Relaxed structures: Si7C4Ge3

In Si7C4Ge3 at 3 GPa, every Si atom was replaced by Sn or Pb. Each began in the structure of Si7C4Ge3, and the atoms and the lattice relaxed at 3 GPa within its symmetry.

Si7C4Ge3 (R3m), at 3 GPa, relaxed in PBEsol (VASP):
{"group": "R3m", "cell": {"a": 3.002, "c": 73.374}, "sites": [["C", "3a", 0, 0, 0.2722], ["C", "3a", 0, 0, 0.5712], ["C", "3a", 0, 0, 0.7118], ["C", "3a", 0, 0, 0.8702], ["Ge", "3a", 0, 0, 0.0023], ["Ge", "3a", 0, 0, 0.1618], ["Ge", "3a", 0, 0, 0.4327], ["Si", "3a", 0, 0, 0.0362], ["Si", "3a", 0, 0, 0.1951], ["Si", "3a", 0, 0, 0.2981], ["Si", "3a", 0, 0, 0.4682], ["Si", "3a", 0, 0, 0.597], ["Si", "3a", 0, 0, 0.7374], ["Si", "3a", 0, 0, 0.896]]}

Si7C4Ge3 (R3m), at 3 GPa, relaxed in PBE (CP2K):
{"group": "R3m", "cell": {"a": 3.026, "c": 74.215}, "sites": [["C", "3a", 0, 0, 0.2717], ["C", "3a", 0, 0, 0.571], ["C", "3a", 0, 0, 0.7119], ["C", "3a", 0, 0, 0.8703], ["Ge", "3a", 0, 0, 0.0026], ["Ge", "3a", 0, 0, 0.162], ["Ge", "3a", 0, 0, 0.433], ["Si", "3a", 0, 0, 0.0364], ["Si", "3a", 0, 0, 0.1953], ["Si", "3a", 0, 0, 0.2974], ["Si", "3a", 0, 0, 0.4685], ["Si", "3a", 0, 0, 0.5966], ["Si", "3a", 0, 0, 0.7373], ["Si", "3a", 0, 0, 0.896]]}

Sn7C4Ge3 (R3m), at 3 GPa, relaxed in PBEsol (VASP):
{"group": "R3m", "cell": {"a": 3.434, "c": 81.019}, "sites": [["C", "3a", 0, 0, 0.1307], ["C", "3a", 0, 0, 0.2875], ["C", "3a", 0, 0, 0.428], ["C", "3a", 0, 0, 0.7252], ["Ge", "3a", 0, 0, 0.5698], ["Ge", "3a", 0, 0, 0.8403], ["Ge", "3a", 0, 0, 0.9983], ["Sn", "3a", 0, 0, 0.104], ["Sn", "3a", 0, 0, 0.2613], ["Sn", "3a", 0, 0, 0.4012], ["Sn", "3a", 0, 0, 0.5337], ["Sn", "3a", 0, 0, 0.6981], ["Sn", "3a", 0, 0, 0.8071], ["Sn", "3a", 0, 0, 0.9647]]}

Sn7C4Ge3 (R3m), at 3 GPa, relaxed in PBE (CP2K):
{"group": "R3m", "cell": {"a": 3.506, "c": 82.855}, "sites": [["C", "3a", 0, 0, 0.1307], ["C", "3a", 0, 0, 0.2872], ["C", "3a", 0, 0, 0.4284], ["C", "3a", 0, 0, 0.726], ["Ge", "3a", 0, 0, 0.5701], ["Ge", "3a", 0, 0, 0.8398], ["Ge", "3a", 0, 0, 0.9974], ["Sn", "3a", 0, 0, 0.1041], ["Sn", "3a", 0, 0, 0.2611], ["Sn", "3a", 0, 0, 0.4017], ["Sn", "3a", 0, 0, 0.5336], ["Sn", "3a", 0, 0, 0.6989], ["Sn", "3a", 0, 0, 0.8068], ["Sn", "3a", 0, 0, 0.9642]]}

Pb7C4Ge3 (R3m), at 3 GPa, relaxed in PBEsol (VASP):
{"group": "R3m", "cell": {"a": 3.572, "c": 82.997}, "sites": [["C", "3a", 0, 0, 0.1308], ["C", "3a", 0, 0, 0.2886], ["C", "3a", 0, 0, 0.4272], ["C", "3a", 0, 0, 0.7233], ["Ge", "3a", 0, 0, 0.0001], ["Ge", "3a", 0, 0, 0.5698], ["Ge", "3a", 0, 0, 0.8412], ["Pb", "3a", 0, 0, 0.1037], ["Pb", "3a", 0, 0, 0.2619], ["Pb", "3a", 0, 0, 0.3999], ["Pb", "3a", 0, 0, 0.534], ["Pb", "3a", 0, 0, 0.6954], ["Pb", "3a", 0, 0, 0.8078], ["Pb", "3a", 0, 0, 0.9663]]}

Pb7C4Ge3 (R3m), at 3 GPa, relaxed in PBE (CP2K):
{"group": "R3m", "cell": {"a": 3.672, "c": 84.585}, "sites": [["C", "3a", 0, 0, 0.131], ["C", "3a", 0, 0, 0.2887], ["C", "3a", 0, 0, 0.4275], ["C", "3a", 0, 0, 0.7237], ["Ge", "3a", 0, 0, 0.5697], ["Ge", "3a", 0, 0, 0.8411], ["Ge", "3a", 0, 0, 0.9999], ["Pb", "3a", 0, 0, 0.1037], ["Pb", "3a", 0, 0, 0.2617], ["Pb", "3a", 0, 0, 0.4], ["Pb", "3a", 0, 0, 0.5337], ["Pb", "3a", 0, 0, 0.6956], ["Pb", "3a", 0, 0, 0.8077], ["Pb", "3a", 0, 0, 0.966]]}
